Trigonal Hf2Ti2CN3 from first principles

The starting structure is that of Ti4CN3 (R-3m), with 1/2 of the Ti replaced by Hf in one ordered arrangement.

The geometry is from PBE (VASP, 520 eV cutoff) under symmetry constraints. Values from the machine-learned potential SevenNet-l3i5 follow a separate relaxation.

Computing times, on virtual CPUs of a shared server
Method | k-points | One run
PBE (VASP) | 12×12×12 | 3.6 min on 4 CPUs
SevenNet-l3i5 | n/a | under 1 s on 1 CPU
One run is the wall time to compute the 8-atom cell from scratch, at fixed geometry with those k-points, plus any analysis of its bands, orbitals and charges, which differs between methods.

The density of states is a broadened average over interpolated bands, and can be 20% or more from the value at the Fermi level itself. The formation energy's elemental references include diamond-cubic C.

Formation energy (eV/atom): PBE gives −1.542, SevenNet-l3i5 gives −1.567
Volume per atom (Å³): PBE gives 10.90, SevenNet-l3i5 gives 10.90
Bulk modulus (GPa): SevenNet-l3i5 gives 255
Density of states at E_F (states/eV per atom): PBE gives 0.32

It has no band gap in PBE, and the states at the Fermi level are mainly Ti d.

At 0 K, SevenNet-l3i5 finds no imaginary vibration in a supercell of 32 atoms.

The crystal is trigonal (R-3m). Its primitive cell in extended XYZ format, in Å:
8
Lattice="0 2.728 -1.575 0 0 -3.15 -10.1461 -0.9093 1.575" pbc="T T T"
C -5.073 0.909 -1.575
N -7.749 0 0
N 0 0 0
N -2.397 1.819 -3.15
Ti -1.148 0.909 -1.575
Ti -8.998 0.909 -1.575
Hf -3.734 0 0
Hf -6.412 1.819 -3.15